InBNP (Pmc21)

This crystal was built from AlBNP (Pmc21; itself made from BN by substitution) by replacing Al by In.

Method
Structure relaxed by r2SCAN in the program VASP. Relaxed separately: PBEsol (Quantum ESPRESSO) and the machine-learned potential MACE-MPA-0.

Computing times, on virtual CPUs of a shared Intel Xeon server
Method | k-points | One run
r2SCAN (VASP) | 12×7×8 | not given
PBEsol (Quantum ESPRESSO) | 12×7×8 | 2 min on 8 CPUs
TASK (VASP) | 12×7×8 | not given
HSE06 (VASP) | 12×6×8 | not given
MACE-MPA-0 | n/a | under 1 s on 1 CPU
One run is the wall time to compute the 8-atom cell from scratch, at fixed geometry with those k-points, plus any analysis of its bands, orbitals and charges, which differs between methods. HSE06 (VASP) takes its exact exchange from every second k-point along each axis.

The formation energy's elemental references include orthorhombic P. The density of states is a broadened average over interpolated bands, and can be 20% or more from the value at the Fermi level itself.

Structure
The crystal is orthorhombic (Pmc21). Its primitive cell in POSCAR format:
InBNP
1.0
3.3991 0 0
0 6.2281 0
0 0 5.217
B N In P
2 2 2 2
Direct
0 0.395 0.5254
0 0.605 0.0254
0 0.4114 0.8418
0 0.5886 0.3418
0.5 0.2051 0.9541
0.5 0.7949 0.4541
0.5 0.2152 0.4287
0.5 0.7848 0.9287

Properties
Property | Method and value
Formation energy (eV/atom) | r2SCAN gives −0.179, PBEsol gives −0.158, MACE-MPA-0 gives −0.109
Volume per atom (Å³) | r2SCAN gives 13.81, PBEsol gives 13.60, MACE-MPA-0 gives 14.45
Bulk modulus (GPa) | PBEsol gives 132, MACE-MPA-0 gives 89
Density of states at E_F (states/eV per atom) | r2SCAN gives 0.06, PBEsol gives 0.10
Highest phonon at Γ (cm⁻¹) | PBEsol gives 894, MACE-MPA-0 gives 660

It has no band gap in r2SCAN. It has none in HSE06 either.

Stability
At 0 K, MACE-MPA-0 finds no imaginary vibration in a supercell of 64 atoms.